Relaxed structures: Nb2CN

Films of Nb2CN with (11-20) faces were cut to different thicknesses. Each has the bulk's composition, and bare surfaces. The in-plane lattice was held at the bulk's, and all atoms relaxed.

Nb2CN (P3m1), relaxed in PBE (VASP):
{"group": "P3m1", "cell": {"a": 3.302, "c": 5.806}, "sites": [["C", "1b", "1/3", "2/3", 0.0115], ["N", "1c", "2/3", "1/3", 0.5133], ["Nb", "1b", "1/3", "2/3", 0.3618], ["Nb", "1c", "2/3", "1/3", 0.8634]]}

The (11-20) surface of Nb2CN (P3m1), 4.9 Å film, relaxed in PBE (VASP):
12
Lattice="5.8068 0 0 0 5.7176 0 0 0 16.2928" pbc="T T F"
C 5.766 0.902 6.406
N 2.879 4.808 6.466
Nb 3.792 0.825 6.839
Nb 0.917 4.885 6.809
Nb 0.66 1.815 8.146
N 2.677 2.087 8.146
C 5.573 3.667 8.146
Nb 3.578 3.895 8.146
Nb 3.792 0.825 9.454
Nb 0.917 4.885 9.484
N 2.879 4.808 9.827
C 5.766 0.902 9.887

The (11-20) surface of Nb2CN (P3m1), 6.6 Å film, relaxed in PBE (VASP):
16
Lattice="5.8068 0 0 0 5.7176 0 0 0 17.9393" pbc="T T F"
C 0.002 0.883 6.473
N 2.861 4.832 6.517
Nb 0.894 4.847 6.696
Nb 3.793 0.804 6.785
N 2.745 2.059 7.956
C 5.639 3.7 8.03
Nb 0.741 1.851 8.189
Nb 3.649 3.894 8.264
Nb 3.649 1.035 9.676
Nb 0.741 4.71 9.75
C 5.639 0.842 9.909
N 2.745 4.918 9.984
Nb 0.894 1.988 11.243
Nb 3.793 3.663 11.154
N 2.861 1.973 11.423
C 0.002 3.742 11.467

The (11-20) surface of Nb2CN (P3m1), 8.2 Å film, relaxed in PBE (VASP):
20
Lattice="5.8068 0 0 0 5.7176 0 0 0 19.5857" pbc="T T F"
C 5.785 0.909 6.444
N 2.856 4.804 6.44
Nb 0.877 4.858 6.661
Nb 3.77 0.795 6.791
Nb 0.774 1.859 8.113
N 2.803 2.008 8.104
C 5.673 3.738 8.069
Nb 3.647 3.924 8.144
Nb 3.712 0.939 9.793
C 5.736 0.939 9.793
Nb 0.723 4.744 9.793
N 2.783 4.766 9.793
Nb 3.647 3.924 11.442
Nb 0.774 1.859 11.473
N 2.803 2.008 11.482
C 5.673 3.738 11.516
Nb 3.77 0.795 12.794
Nb 0.877 4.858 12.925
C 5.785 0.909 13.142
N 2.856 4.804 13.146

The (11-20) surface of Nb2CN (P3m1), 9.9 Å film, relaxed in PBE (VASP):
24
Lattice="5.8068 0 0 0 5.7176 0 0 0 21.2321" pbc="T T F"
C 5.799 0.892 6.464
N 2.851 4.818 6.478
Nb 0.874 4.833 6.726
Nb 3.782 0.811 6.837
Nb 0.715 1.868 8.135
N 2.748 2.033 8.111
C 5.587 3.718 8.099
Nb 3.552 3.925 8.198
Nb 3.786 0.926 9.666
Nb 0.837 4.755 9.701
C 5.805 0.898 9.882
N 2.86 4.83 9.956
N 2.86 1.971 11.276
C 5.805 3.757 11.35
Nb 0.837 1.896 11.531
Nb 3.786 3.785 11.566
Nb 3.552 1.066 13.035
C 5.587 0.859 13.133
Nb 0.715 4.726 13.097
N 2.748 4.892 13.121
Nb 3.782 3.67 14.395
Nb 0.874 1.974 14.506
N 2.851 1.959 14.754
C 5.799 3.75 14.768
